Monoclinic RbLiI2O6 from first principles

RbLiI2O6 was modelled from CsIO3 (Pmn21) by replacing Cs by Rb, then replacing 50% of the Rb by K in an ordered pattern, then replacing K by Li.

HSE06: hybrid DFT (our DFT code), gave the structure
r2SCAN: meta-GGA DFT (our DFT code), relaxed for itself
SevenNet-l3i5: machine-learned potential, relaxed for itself

Computing times, on virtual CPUs of a shared AMD EPYC server
Method | k-points | One run
HSE06 (our DFT code) | 4×6×4 | 1.8 min on 2 CPUs
r2SCAN (our DFT code) | 4×6×4 | 58 s on 1 CPU
r2SCAN+rVV10 (our DFT code) | 4×6×4 | 61 s on 2 CPUs
MS0 (VASP) | 4×6×4 | not given
HSE12s (our DFT code) | 3×4×3 | 73 s on 1 CPU
SevenNet-l3i5 | n/a | under 1 s on 1 CPU
One run is the wall time to compute the 10-atom cell from scratch, at fixed geometry with those k-points, plus any analysis of its bands, orbitals and charges, which differs between methods. Semilocal runs correct the energies, forces and stresses of HSE12s (our DFT code) for a coarse k-mesh, and a single run's time leaves them out.

An atom moved by 1.3 Å as the cell relaxed, so its bonds may not be those that it was built with. Spin-orbit coupling is left out of the properties listed below, though the crystal holds I. The formation energy's elemental references include the I2 molecule.

data_RbLiI2O6
_symmetry_space_group_name_H-M 'Pm'
_symmetry_Int_Tables_number 6
_cell_length_a 4.874
_cell_length_b 6.077
_cell_length_c 7.075
_cell_angle_alpha 90
_cell_angle_beta 99.85
_cell_angle_gamma 90
loop_
_atom_site_label
_atom_site_fract_x
_atom_site_fract_y
_atom_site_fract_z
O1 0.0636 0 0.4209
O2 0.9409 0.5 0.9524
O3 0.4767 0.2313 0.6571
O4 0.621 0.2734 0.1729
I1 0.436 0 0.499
I2 0.5967 0.5 0.0057
Li1 0.8143 0 0.1813
Rb1 0.9532 0.5 0.5478

At 0 K, HSE06 finds no imaginary vibration at the zone centre, though SevenNet-l3i5 finds a vibration that is very soft or unstable.

Method | Band gap (eV) | Formation energy (eV/atom) | Volume per atom (Å³) | Bulk modulus (GPa)
HSE06 | 4.82 | −0.844 | 20.65 | n/a
r2SCAN | 3.56 | −0.981 | 19.58 | n/a
SevenNet-l3i5 | n/a | −0.939 | 20.62 | 10

In HSE06 the gap is direct. Local-orbital PBEsol in the program SIESTA disagrees on the band gap, giving 1.53 eV.